Relaxed structures from a DFT study of B on O's site in Dy2O3 (Ia-3)

They can include metastable forms and reference structures, such as a clean host or a free molecule. Learned potentials proposed many of the starting structures, and made any amorphous part.

A periodic cell (BDy64O95, charge +4, atomic moments summing to 0.5 μB), relaxed in r2SCAN:
160
Lattice="-10.5989 -10.5989 0 -10.5989 0 -10.5989 0 -10.5989 -10.5989" pbc="T T T"
O -12.103 -11.97 -20.139
O -14.851 -14.408 -19.835
O -17.27 -16.941 -19.739
Dy -13.585 -15.901 -18.566
Dy -12.935 -10.614 -18.584
Dy -15.905 -13.263 -18.214
O -17.272 -14.895 -17.39
O -14.522 -11.669 -17.398
O -16.898 -19.666 -17.348
O -14.861 -17.399 -17.276
O -11.672 -12.096 -17.239
O -19.725 -17.408 -17.035
O -12.004 -9.213 -16.99
O -14.41 -14.55 -16.942
O -8.835 -10.112 -16.77
Dy -18.387 -18.764 -16.028
Dy -13.244 -18.211 -15.924
Dy -15.88 -15.881 -15.918
Dy -18.55 -13.609 -15.899
Dy -13.303 -12.963 -15.888
B -7.997 -10.973 -15.863
Dy -10.826 -10.664 -15.895
Dy -15.91 -10.622 -15.906
Dy -10.589 -5.307 -15.877
O -8.916 -11.815 -15.018
O -7.169 -10.115 -14.934
O -14.367 -9.262 -14.872
O -14.533 -19.787 -14.823
O -17.318 -17.382 -14.787
O -12.089 -14.539 -14.845
O -11.664 -17.413 -14.531
O -16.953 -14.45 -14.52
O -14.85 -12.122 -14.52
O -11.613 -6.847 -14.528
O -14.499 -16.91 -14.385
O -19.825 -14.894 -14.406
O -9.224 -14.833 -14.399
O -11.948 -11.698 -14.357
Dy -10.625 -13.321 -13.558
Dy -15.751 -18.389 -13.491
Dy -18.217 -15.902 -13.219
Dy -12.889 -15.899 -13.235
Dy -13.601 -10.618 -13.232
Dy -2.995 -10.61 -13.242
Dy -12.912 -5.298 -13.244
Dy -8.271 -10.665 -13.046
Dy -10.597 -18.564 -12.925
Dy -15.907 -13.27 -12.905
Dy -5.28 -13.259 -12.929
Dy -10.652 -7.881 -12.825
O -11.988 -20.15 -12.109
O -9.225 -16.945 -12.123
O -14.53 -14.875 -12.082
O -17.271 -11.666 -12.071
O -6.644 -11.612 -12.083
O -11.965 -9.559 -12.098
O -9.231 -6.336 -12.058
O -11.632 -14.389 -11.983
O -20.158 -12.115 -11.961
O -9.519 -12.119 -12.013
O -14.848 -9.129 -11.977
O -4.26 -9.106 -11.959
O -11.65 -3.816 -11.973
O -6.345 -6.782 -11.938
O -6.778 -14.515 -11.665
O -3.797 -11.971 -11.664
O -9.116 -9.21 -11.676
O -12.091 -17.269 -11.645
O -17.417 -14.532 -11.632
O -14.406 -11.993 -11.639
O -12.082 -6.679 -11.639
Dy -7.947 -18.205 -10.646
Dy -10.588 -15.904 -10.623
Dy -13.246 -13.601 -10.605
Dy -18.564 -12.912 -10.609
Dy -7.926 -12.949 -10.56
Dy -15.877 -10.609 -10.626
Dy -10.624 -10.619 -10.573
Dy -5.27 -10.611 -10.554
Dy -13.253 -8.309 -10.596
Dy -2.65 -8.282 -10.605
Dy -7.952 -7.602 -10.563
Dy -10.602 -5.27 -10.574
Dy -5.314 -5.297 -10.578
Dy -13.248 -2.991 -10.602
O -9.091 -14.541 -9.558
O -12.087 -11.992 -9.567
O -17.387 -9.22 -9.602
O -6.801 -9.242 -9.564
O -14.378 -6.665 -9.581
O -3.813 -6.67 -9.557
O -9.115 -3.902 -9.53
O -9.563 -17.395 -9.262
O -14.858 -14.393 -9.221
O -6.343 -12.114 -9.227
O -11.641 -9.135 -9.228
O -1.054 -9.101 -9.237
O -9.568 -6.797 -9.213
O -11.969 -14.874 -9.12
O -16.972 -12.082 -9.144
O -9.231 -11.671 -9.121
O -14.518 -9.567 -9.115
O -3.924 -9.548 -9.094
O -6.681 -6.345 -9.083
O -11.97 -4.238 -9.088
O -9.245 -0.972 -9.081
Dy -15.864 -7.918 -8.354
Dy -10.601 -13.275 -8.283
Dy -5.311 -7.959 -8.281
Dy -10.602 -2.649 -8.284
Dy -18.168 -10.589 -8.085
Dy -8.278 -15.904 -7.99
Dy -12.904 -10.621 -7.967
Dy -8.317 -5.324 -7.954
Dy -2.996 -5.308 -7.965
Dy -7.618 -10.613 -7.944
Dy -0.127 -7.817 -7.694
Dy -10.603 -7.971 -7.603
Dy -5.26 -2.733 -7.65
O -14.579 -11.686 -6.842
O -9.243 -9.574 -6.799
O -11.986 -6.367 -6.792
O -1.382 -6.332 -6.813
O -6.68 -4.226 -6.795
O -9.548 -14.462 -6.675
O -11.667 -12.124 -6.678
O -6.349 -9.126 -6.675
O -4.235 -6.819 -6.673
O -9.583 -3.834 -6.667
O -6.799 -11.998 -6.35
O -3.807 -3.949 -6.36
O -12.139 -9.258 -6.333
O -9.112 -6.684 -6.337
O -7.083 -1.21 -6.096
Dy -15.755 -10.577 -5.378
Dy -13.23 -12.947 -5.301
Dy -10.599 -10.622 -5.294
Dy -7.953 -8.31 -5.301
Dy -2.662 -7.625 -5.284
Dy -10.628 -5.341 -5.307
Dy -5.275 -5.345 -5.295
Dy -7.952 -3.174 -5.296
O -9.109 -11.998 -4.251
O -6.787 -6.687 -4.267
O -1.487 -3.968 -4.271
O -4.262 -1.472 -3.97
O -9.556 -9.129 -3.932
O -6.32 -3.843 -3.933
O -11.988 -11.672 -3.801
O -6.662 -9.573 -3.802
O -3.905 -6.372 -3.818
Dy -10.596 -13.261 -2.989
Dy -5.298 -7.973 -3
Dy -8.287 -10.614 -2.655
Dy -7.583 -5.327 -2.644
O -3.92 -4.248 -1.524
O -6.33 -6.8 -1.395
O -9.111 -9.237 -1.054
Dy -10.62 -10.6 -0.038
Dy -5.285 -5.293 -0.022

A periodic cell (BDy64O95, charge +5), relaxed in r2SCAN:
160
Lattice="-10.5989 -10.5989 0 -10.5989 0 -10.5989 0 -10.5989 -10.5989" pbc="T T T"
O -12.109 -11.976 -20.123
O -14.856 -14.401 -19.827
O -17.268 -16.933 -19.698
Dy -13.596 -15.894 -18.55
Dy -12.949 -10.599 -18.573
Dy -15.94 -13.248 -18.242
Dy -10.602 -7.93 -18.203
O -17.267 -14.846 -17.385
O -14.553 -11.663 -17.405
O -16.897 -19.675 -17.291
O -14.867 -17.368 -17.27
O -9.167 -9.517 -17.274
O -11.679 -12.15 -17.236
O -14.4 -14.515 -16.953
O -19.701 -17.252 -16.934
O -12.044 -9.289 -16.907
Dy -10.532 -10.719 -16.127
Dy -18.37 -18.779 -16.04
Dy -13.34 -12.966 -15.966
Dy -13.261 -18.193 -15.895
Dy -15.89 -15.872 -15.892
Dy -18.548 -13.575 -15.885
O -17.368 -17.231 -14.852
O -9.095 -12.072 -14.933
O -14.425 -9.241 -14.866
O -14.44 -19.808 -14.844
O -12.061 -14.395 -14.807
O -11.629 -6.764 -14.576
O -11.659 -17.352 -14.529
O -16.941 -14.38 -14.511
O -14.804 -12.098 -14.518
O -6.803 -9.47 -14.452
O -14.523 -16.92 -14.387
O -19.844 -14.882 -14.38
O -9.214 -14.886 -14.394
O -11.732 -11.313 -14.092
O -10.016 -9.61 -13.972
Dy -15.882 -18.517 -13.577
Dy -10.53 -13.377 -13.552
Dy -8.109 -10.888 -13.464
B -11.099 -10.289 -13.415
Dy -18.182 -15.862 -13.258
Dy -12.972 -5.231 -13.278
Dy -12.902 -15.893 -13.239
Dy -13.809 -10.614 -13.238
Dy -2.99 -10.591 -13.244
Dy -10.687 -7.639 -12.965
Dy -10.604 -18.542 -12.911
Dy -15.921 -13.258 -12.878
Dy -5.269 -13.288 -12.923
O -11.717 -9.708 -12.313
O -11.983 -20.14 -12.082
O -9.229 -16.944 -12.08
O -14.508 -14.834 -12.083
O -6.659 -11.698 -12.124
O -17.261 -11.628 -12.08
O -9.171 -6.463 -12.086
O -9.555 -11.856 -12.015
O -14.785 -9.099 -11.968
O -4.281 -9.104 -11.968
O -6.317 -6.751 -11.963
O -11.655 -3.832 -11.967
O -11.592 -14.382 -11.94
O -20.16 -12.093 -11.948
O -12.115 -6.703 -11.692
O -12.114 -17.254 -11.643
O -17.394 -14.515 -11.631
O -6.814 -14.522 -11.647
O -14.416 -11.969 -11.613
O -3.811 -11.974 -11.647
Dy -7.957 -18.217 -10.598
Dy -15.849 -15.866 -10.602
Dy -10.598 -15.931 -10.572
Dy -5.332 -15.878 -10.595
Dy -13.257 -13.613 -10.59
Dy -18.557 -12.895 -10.595
Dy -7.943 -12.917 -10.585
Dy -15.925 -10.603 -10.556
Dy -5.291 -10.611 -10.617
Dy -0.013 -10.583 -10.596
Dy -2.656 -8.281 -10.604
Dy -10.612 -5.258 -10.561
Dy -13.259 -2.982 -10.594
Dy -13.317 -8.232 -10.535
Dy -7.821 -7.451 -10.493
Dy -10.686 -10.754 -10.392
O -6.929 -9.25 -9.676
O -14.393 -6.662 -9.564
O -9.122 -3.932 -9.568
O -9.108 -14.514 -9.549
O -12.126 -11.979 -9.523
O -17.393 -9.228 -9.533
O -3.816 -6.671 -9.544
O -11.63 -9.092 -9.313
O -9.545 -17.402 -9.205
O -14.842 -14.395 -9.221
O -16.947 -12.084 -9.207
O -6.389 -12.098 -9.248
O -1.074 -9.1 -9.198
O -9.548 -6.794 -9.237
O -11.977 -14.855 -9.085
O -9.265 -11.675 -9.088
O -3.973 -9.566 -9.1
O -14.519 -9.52 -9.101
O -6.662 -6.327 -9.098
O -11.969 -4.276 -9.116
O -9.24 -1.03 -9.048
Dy -5.279 -7.952 -8.279
Dy -15.898 -7.917 -8.303
Dy -10.606 -2.666 -8.31
Dy -10.618 -13.307 -8.232
Dy -8.274 -15.884 -7.959
Dy -18.186 -10.62 -7.953
Dy -12.95 -10.582 -7.889
Dy -7.637 -10.594 -7.943
Dy -8.315 -5.285 -7.927
Dy -2.991 -5.306 -7.945
Dy -10.603 -7.939 -7.602
Dy -5.29 -2.664 -7.606
O -14.544 -11.629 -6.79
O -9.249 -9.552 -6.811
O -1.376 -6.372 -6.797
O -11.981 -6.33 -6.796
O -6.661 -4.282 -6.823
O -9.541 -14.393 -6.661
O -11.673 -12.09 -6.67
O -6.366 -9.117 -6.712
O -4.249 -6.834 -6.681
O -9.558 -3.81 -6.687
O -6.819 -11.966 -6.36
O -12.112 -9.209 -6.363
O -9.128 -6.665 -6.344
O -3.804 -3.935 -6.343
O -6.797 -1.374 -6.314
Dy -10.607 -15.839 -5.342
Dy -13.257 -12.906 -5.287
Dy -15.862 -10.604 -5.316
Dy -10.608 -10.6 -5.286
Dy -5.343 -10.591 -5.34
Dy -7.968 -8.291 -5.299
Dy -2.666 -7.637 -5.328
Dy -10.612 -5.306 -5.312
Dy -5.291 -5.319 -5.311
Dy -7.906 -3.073 -5.345
O -6.788 -6.686 -4.261
O -1.512 -3.919 -4.253
O -9.117 -11.974 -4.243
O -9.561 -9.097 -3.931
O -6.332 -3.83 -3.933
O -4.28 -1.479 -3.93
O -11.984 -11.644 -3.799
O -6.669 -9.562 -3.814
O -3.911 -6.366 -3.834
Dy -10.604 -13.235 -2.975
Dy -5.321 -7.931 -3.008
Dy -8.299 -10.591 -2.642
Dy -7.599 -5.333 -2.641
O -3.935 -4.263 -1.491
O -6.331 -6.809 -1.365
O -9.118 -9.224 -1.038

A periodic cell (BDy32O47, charge +3), relaxed in r2SCAN:
80
Lattice="0 0 -10.5989 0 10.5989 0 10.5989 0 0" pbc="T T T"
Dy 5.341 0.007 -10.557
Dy 10.561 0.022 -10.585
Dy 7.958 2.335 -10.577
Dy 2.652 3.033 -10.571
Dy 5.302 5.344 -10.575
Dy 10.597 5.313 -10.585
Dy 7.947 7.624 -10.594
Dy 2.661 8.303 -10.581
O 3.807 1.395 -9.56
O 6.794 3.955 -9.551
O 1.497 6.702 -9.563
O 9.1 9.235 -9.555
O 9.549 1.495 -9.214
O 1.034 3.825 -9.216
O 6.352 6.828 -9.203
O 6.679 1.066 -9.074
O 3.928 4.283 -9.089
O 9.229 6.362 -9.101
O 4.224 9.125 -9.134
O 1.364 9.578 -9.131
Dy 5.31 2.683 -8.292
Dy 10.595 7.963 -8.287
Dy 2.947 0.081 -8.032
Dy 2.288 5.301 -7.994
Dy 7.634 5.296 -7.956
Dy 8.297 10.597 -7.974
Dy 10.578 2.672 -7.633
Dy 5.343 7.892 -7.644
O 1.342 1.065 -6.806
O 9.219 4.244 -6.782
O 3.935 6.351 -6.8
O 6.644 9.525 -6.832
O 4.257 1.501 -6.654
O 6.361 3.793 -6.66
O 1.015 6.75 -6.682
O 9.565 9.132 -6.65
O 9.066 1.371 -6.314
O 1.498 3.941 -6.343
O 6.8 6.655 -6.334
O 3.564 9.351 -6.082
Dy 5.489 0.069 -5.396
Dy 2.599 2.355 -5.369
Dy 10.526 0.083 -5.316
Dy 7.96 3.011 -5.297
Dy 5.335 5.271 -5.316
Dy 10.554 5.28 -5.299
Dy 2.631 7.342 -5.316
Dy 7.979 8.266 -5.295
B 3.001 9.966 -4.954
O 1.838 9.366 -4.47
O 6.693 1.427 -4.201
O 3.862 3.759 -4.173
O 9.114 6.677 -4.233
O 6.38 9.144 -3.965
O 1.125 1.5 -3.892
O 9.553 3.797 -3.919
O 4.265 6.71 -3.93
O 6.707 4.307 -3.78
O 1.37 6.36 -3.792
O 9.308 9.558 -3.785
Dy 5.458 2.832 -2.877
Dy 10.562 7.901 -2.944
Dy 7.62 0.006 -2.618
Dy 3.007 5.284 -2.6
Dy 8.308 5.324 -2.615
Dy 2.277 0.038 -2.48
Dy 0.004 2.68 -2.292
Dy 5.303 7.97 -2.34
O 9.229 1.069 -1.496
O 1.381 4.274 -1.479
O 6.671 6.369 -1.494
O 1.082 9.149 -1.451
O 3.949 9.637 -1.484
O 9.567 6.835 -1.37
O 6.356 1.498 -1.345
O 4.276 3.848 -1.33
O 3.812 6.716 -1.056
O 6.795 9.235 -1.057
O 1.491 1.406 -0.987
O 9.108 3.948 -1.033

A periodic cell (BDy32O47, charge +5), relaxed in HSE06:
80
Lattice="0 0 -10.5989 0 10.5989 0 10.5989 0 0" pbc="T T T"
Dy 7.933 2.327 -10.58
Dy 5.289 5.345 -10.588
Dy -0.001 5.364 -10.559
Dy 7.945 7.637 -10.591
Dy 5.349 0.005 -10.543
Dy 2.657 8.267 -10.525
O 3.775 1.396 -9.611
O 6.816 3.978 -9.581
O 9.1 9.256 -9.554
O 1.483 6.716 -9.511
O 9.557 1.499 -9.227
O 1.016 3.823 -9.228
O 6.332 6.842 -9.216
O 6.68 1.08 -9.095
O 3.903 4.296 -9.102
O 9.221 6.386 -9.083
O 4.204 9.145 -9.101
O 1.331 9.656 -9.072
Dy 5.329 2.722 -8.361
Dy 10.583 7.964 -8.27
Dy 2.991 0.052 -8.057
Dy 2.288 5.324 -7.972
Dy 7.607 5.322 -7.967
Dy 8.244 10.598 -8.001
Dy 10.474 2.774 -7.657
Dy 5.328 7.886 -7.652
O 4.33 1.541 -6.773
O 9.198 4.269 -6.799
O 3.903 6.398 -6.763
O 6.602 9.53 -6.818
O 6.319 3.82 -6.665
O 1.018 6.775 -6.648
O 9.467 9.082 -6.641
O 9.129 1.377 -6.364
O 1.455 3.84 -6.399
O 6.78 6.664 -6.344
O 1.707 0.631 -6.105
O 3.445 9.505 -6.037
Dy 2.917 2.525 -5.523
Dy 5.408 0.035 -5.362
Dy 7.917 2.999 -5.31
Dy 5.336 5.338 -5.286
Dy 10.575 5.304 -5.284
Dy 2.63 7.503 -5.278
Dy 7.876 8.22 -5.262
Dy 10.315 10.484 -5.335
B 2.541 10.351 -5.222
O 1.642 9.499 -4.381
O 3.348 0.64 -4.299
O 6.676 1.419 -4.225
O 3.869 3.873 -4.172
O 9.095 6.647 -4.236
O 9.633 3.685 -3.961
O 4.248 6.781 -3.915
O 6.315 9.142 -3.944
O 6.721 4.287 -3.785
O 1.358 6.404 -3.794
O 9.225 9.528 -3.742
Dy 5.424 2.818 -2.886
Dy 10.553 7.907 -2.92
Dy 7.57 0.013 -2.61
Dy 2.985 5.338 -2.598
Dy 8.284 5.339 -2.612
Dy 2.396 10.5 -2.401
Dy 5.314 7.945 -2.305
Dy 10.498 2.788 -2.179
O 9.209 1.085 -1.516
O 1.349 4.322 -1.476
O 6.676 6.357 -1.498
O 9.549 6.829 -1.362
O 1.084 9.081 -1.372
O 3.973 9.566 -1.418
O 6.318 1.504 -1.346
O 4.25 3.855 -1.348
O 1.48 1.433 -1.21
O 9.106 3.961 -1.018
O 3.794 6.716 -1.027
O 6.793 9.243 -1.039
Dy 10.545 0.011 -0.013
Dy 2.64 3.039 -0.01

A periodic cell (BDy32O47, charge +4, net moment 1 μB), relaxed in HSE06:
80
Lattice="0 0 -10.5989 0 10.5989 0 10.5989 0 0" pbc="T T T"
Dy 5.341 0.021 -10.556
Dy 7.938 2.344 -10.586
Dy 2.637 3.044 -10.598
Dy 5.288 5.356 -10.588
Dy 10.592 5.36 -10.577
Dy 7.94 7.644 -10.59
Dy 2.645 8.291 -10.551
O 3.792 1.411 -9.596
O 6.806 3.986 -9.573
O 1.483 6.725 -9.52
O 9.092 9.254 -9.539
O 9.547 1.51 -9.221
O 1.01 3.836 -9.229
O 6.328 6.85 -9.21
O 6.675 1.088 -9.086
O 3.906 4.307 -9.104
O 9.221 6.39 -9.084
O 4.214 9.142 -9.128
O 1.337 9.652 -9.081
Dy 5.311 2.722 -8.332
Dy 10.586 7.976 -8.255
Dy 3.004 0.051 -8.06
Dy 8.258 0.007 -7.985
Dy 2.283 5.319 -7.975
Dy 7.602 5.333 -7.965
Dy 10.466 2.788 -7.662
Dy 5.314 7.899 -7.639
O 9.199 4.282 -6.8
O 3.906 6.378 -6.775
O 6.611 9.533 -6.832
O 4.281 1.569 -6.731
O 6.345 3.82 -6.664
O 1.013 6.758 -6.65
O 9.495 9.124 -6.621
O 9.134 1.4 -6.361
O 1.451 3.832 -6.407
O 6.775 6.671 -6.34
O 1.747 0.517 -6.154
O 3.499 9.427 -6.084
Dy 5.419 0.055 -5.377
Dy 2.782 2.464 -5.403
Dy 7.928 3.013 -5.296
Dy 5.327 5.316 -5.299
Dy 10.572 5.291 -5.27
Dy 2.632 7.468 -5.282
Dy 7.902 8.24 -5.272
B 2.586 10.26 -5.252
Dy 10.359 10.565 -5.266
O 1.674 9.424 -4.41
O 3.416 0.515 -4.325
O 6.695 1.425 -4.224
O 3.868 3.853 -4.181
O 9.102 6.662 -4.245
O 6.328 9.15 -3.953
O 9.549 3.776 -3.923
O 4.254 6.761 -3.917
O 6.698 4.296 -3.778
O 1.361 6.377 -3.79
O 9.227 9.52 -3.736
Dy 5.423 2.815 -2.892
Dy 10.563 7.908 -2.936
Dy 7.581 0.016 -2.611
Dy 2.99 5.318 -2.601
Dy 8.286 5.34 -2.616
Dy 2.329 10.567 -2.438
Dy 5.295 7.969 -2.319
Dy 10.543 2.746 -2.239
O 9.208 1.089 -1.508
O 1.355 4.309 -1.476
O 6.662 6.38 -1.497
O 6.327 1.513 -1.35
O 9.548 6.841 -1.367
O 1.067 9.104 -1.391
O 3.944 9.61 -1.447
O 4.258 3.853 -1.345
O 1.467 1.423 -1.082
O 9.108 3.964 -1.029
O 3.785 6.724 -1.038
O 6.785 9.251 -1.043
Dy 10.543 0.022 -0.005

A periodic cell (BDy32O47, charge +3), relaxed in HSE06:
80
Lattice="0 0 -10.5989 0 10.5989 0 10.5989 0 0" pbc="T T T"
Dy 5.277 0.003 -10.556
Dy 7.905 2.358 -10.568
Dy 0.018 5.306 -10.565
Dy 5.313 5.313 -10.597
Dy 7.965 7.614 -10.596
Dy 2.669 8.266 -10.578
Dy 0.085 10.591 -10.528
O 6.839 3.93 -9.57
O 9.131 9.253 -9.566
O 3.794 1.379 -9.549
O 1.492 6.681 -9.55
O 9.556 1.518 -9.308
O 1.069 3.798 -9.232
O 6.364 6.8 -9.231
O 4.241 9.115 -9.22
O 6.676 1.067 -9.113
O 3.948 4.265 -9.106
O 9.237 6.343 -9.1
O 1.367 9.584 -9.063
Dy 5.323 2.685 -8.306
Dy 10.594 7.927 -8.293
Dy 3.004 0.005 -7.957
Dy 8.265 0.005 -7.976
Dy 2.335 5.32 -7.958
Dy 7.624 5.303 -7.948
Dy 0.004 2.678 -7.623
Dy 5.295 7.943 -7.635
O 9.235 4.242 -6.797
O 3.956 6.345 -6.795
O 6.652 9.566 -6.8
O 1.422 1.103 -6.693
O 4.302 1.523 -6.7
O 6.37 3.801 -6.667
O 1.068 6.83 -6.678
O 9.529 9.072 -6.636
O 9.145 1.332 -6.375
O 1.495 3.955 -6.352
O 6.832 6.696 -6.352
O 3.789 9.24 -6.362
Dy 0.074 10.51 -5.475
Dy 2.819 2.419 -5.447
Dy 7.972 2.954 -5.301
Dy 0.002 5.349 -5.343
Dy 5.346 5.323 -5.3
Dy 2.683 7.608 -5.307
Dy 7.895 8.256 -5.338
Dy 5.266 10.582 -5.327
O 6.715 1.365 -4.264
O 3.841 3.97 -4.274
O 1.504 9.245 -4.257
O 9.123 6.764 -4.221
O 9.641 3.811 -3.96
O 3.761 1.126 -3.858
O 4.285 6.811 -3.93
O 6.352 9.095 -3.934
O 6.713 4.238 -3.808
O 1.393 6.338 -3.805
O 9.357 9.819 -3.56
B 9.969 0.346 -2.999
Dy 5.282 2.693 -3.004
Dy 0.081 7.873 -2.945
Dy 3.031 5.328 -2.652
Dy 8.304 5.312 -2.663
Dy 2.348 10.536 -2.607
Dy 7.351 10.58 -2.632
Dy 0.052 2.805 -2.304
Dy 5.3 7.907 -2.288
O 9.373 0.827 -1.842
O 1.405 4.308 -1.498
O 6.702 6.335 -1.5
O 3.938 9.559 -1.503
O 6.362 1.508 -1.368
O 4.274 3.819 -1.379
O 9.578 6.766 -1.364
O 1.062 9.094 -1.34
O 1.502 1.408 -1.132
O 9.158 3.84 -1.095
O 3.821 6.681 -1.032
O 6.753 9.219 -1.013
Dy 2.679 3.003 -0.006

A periodic cell (BDy32O47, charge +2, net moment 1 μB), relaxed in HSE06:
80
Lattice="0 0 -10.5989 0 10.5989 0 10.5989 0 0" pbc="T T T"
Dy 5.267 0.02 -10.562
Dy 7.925 2.367 -10.584
Dy 0.012 5.302 -10.583
Dy 2.667 8.286 -10.595
Dy 0.09 0.002 -10.53
O 3.792 1.396 -9.552
O 6.845 3.941 -9.583
O 1.49 6.699 -9.559
O 9.129 9.261 -9.557
O 9.563 1.532 -9.305
O 1.074 3.818 -9.237
O 6.366 6.809 -9.239
O 4.248 9.122 -9.23
O 6.68 1.075 -9.114
O 3.958 4.28 -9.117
O 9.239 6.365 -9.104
O 1.377 9.584 -9.074
Dy 5.319 2.688 -8.302
Dy 0.005 7.947 -8.283
Dy 8.284 0.025 -7.97
Dy 2.343 5.338 -7.972
Dy 7.634 5.316 -7.96
Dy 3.01 0.024 -7.949
Dy 0.017 2.695 -7.63
Dy 5.309 7.964 -7.64
O 9.249 4.269 -6.809
O 3.965 6.367 -6.807
O 6.68 9.569 -6.815
O 1.419 1.113 -6.749
O 4.302 1.516 -6.705
O 6.373 3.825 -6.684
O 1.07 6.832 -6.677
O 9.562 9.12 -6.613
O 9.14 1.372 -6.379
O 1.521 3.973 -6.383
O 6.849 6.711 -6.361
O 3.806 9.246 -6.366
Dy 0.08 0.007 -5.421
Dy 2.774 2.441 -5.389
Dy 5.277 0.016 -5.343
Dy 7.973 2.986 -5.312
Dy 0.028 5.326 -5.329
Dy 5.351 5.341 -5.31
Dy 2.682 7.627 -5.316
Dy 7.918 8.274 -5.339
O 6.756 1.383 -4.278
O 3.874 3.978 -4.291
O 1.503 9.268 -4.272
O 9.142 6.77 -4.232
O 9.586 3.837 -3.963
O 4.277 6.818 -3.939
O 6.355 9.092 -3.946
O 3.89 1.087 -3.847
O 6.712 4.269 -3.816
O 1.404 6.354 -3.81
O 9.316 9.784 -3.52
Dy 5.3 2.701 -3.017
Dy 0.092 7.887 -2.951
B 9.945 0.298 -2.939
Dy 3.022 5.303 -2.67
Dy 8.316 5.318 -2.666
Dy 2.33 0.013 -2.646
Dy 7.328 10.587 -2.635
Dy 0.104 2.77 -2.38
Dy 5.283 7.922 -2.297
O 9.329 0.817 -1.799
O 1.404 4.322 -1.487
O 6.699 6.354 -1.51
O 3.924 9.584 -1.516
O 6.359 1.526 -1.366
O 4.282 3.822 -1.387
O 9.582 6.786 -1.369
O 1.065 9.114 -1.351
O 1.49 1.418 -1.092
O 9.163 3.853 -1.111
O 3.812 6.683 -1.048
O 6.736 9.225 -1.008
Dy 2.674 3.022 -0.013
Dy 5.318 5.322 -0.013
Dy 7.968 7.628 -0.006

A periodic cell (BDy32O47, charge +1, net moment 2 μB), relaxed in HSE06:
80
Lattice="0 0 -10.5989 0 10.5989 0 10.5989 0 0" pbc="T T T"
Dy 7.928 2.292 -10.577
Dy 2.689 3.011 -10.583
Dy 0.006 5.333 -10.563
Dy 2.666 8.274 -10.586
Dy 0.006 10.558 -10.567
O 3.799 1.373 -9.557
O 1.485 6.699 -9.565
O 9.123 9.205 -9.574
O 6.816 3.929 -9.546
O 9.577 1.496 -9.246
O 1.048 3.8 -9.247
O 6.356 6.797 -9.241
O 4.26 9.106 -9.233
O 6.653 1.043 -9.119
O 3.961 4.267 -9.13
O 9.233 6.357 -9.081
O 1.383 9.551 -9.084
Dy 5.301 2.655 -8.296
Dy 0.005 7.958 -8.275
Dy 2.374 5.351 -8.006
Dy 8.244 10.561 -7.998
Dy 2.99 0.01 -7.94
Dy 7.625 5.303 -7.944
Dy 0.01 2.648 -7.59
Dy 5.309 7.955 -7.619
O 1.373 1.031 -6.75
O 9.246 4.26 -6.757
O 3.946 6.375 -6.783
O 6.654 9.55 -6.782
O 4.257 1.523 -6.674
O 6.343 3.798 -6.675
O 1.072 6.828 -6.666
O 9.529 9.101 -6.669
O 8.979 1.329 -6.479
O 1.621 4.004 -6.487
O 6.809 6.67 -6.356
O 3.804 9.242 -6.353
Dy 10.494 0.018 -5.352
Dy 2.659 2.414 -5.361
Dy 7.909 2.929 -5.368
Dy 0.111 5.314 -5.358
Dy 5.275 0.001 -5.3
Dy 5.321 5.322 -5.298
Dy 2.667 7.654 -5.295
Dy 7.939 8.27 -5.294
B 0.056 2.608 -4.45
O 6.764 1.362 -4.26
O 3.838 3.958 -4.27
O 9.133 6.599 -4.274
O 1.48 9.351 -4.259
O 9.737 3.568 -3.959
O 4.262 6.814 -3.929
O 6.335 9.104 -3.928
O 3.815 1.097 -3.823
O 6.746 4.226 -3.821
O 1.391 6.382 -3.811
O 9.212 9.527 -3.807
Dy 5.296 2.656 -3.008
Dy 0.002 7.957 -2.999
Dy 7.613 0.003 -2.652
Dy 2.992 5.303 -2.653
Dy 8.292 5.316 -2.639
Dy 2.38 10.53 -2.592
Dy 5.322 7.937 -2.313
Dy 0.01 2.647 -2.014
O 6.707 6.331 -1.535
O 3.941 9.541 -1.514
O 9.217 1.006 -1.436
O 6.334 1.499 -1.383
O 4.271 3.808 -1.387
O 1.392 4.3 -1.436
O 9.558 6.804 -1.382
O 1.069 9.078 -1.367
O 1.536 1.351 -1.084
O 9.083 3.943 -1.04
O 3.827 6.668 -1.04
O 6.8 9.226 -1.043
Dy 5.302 0.003 -0.002
Dy 5.333 5.293 -0.017
Dy 7.959 7.61 -0.004
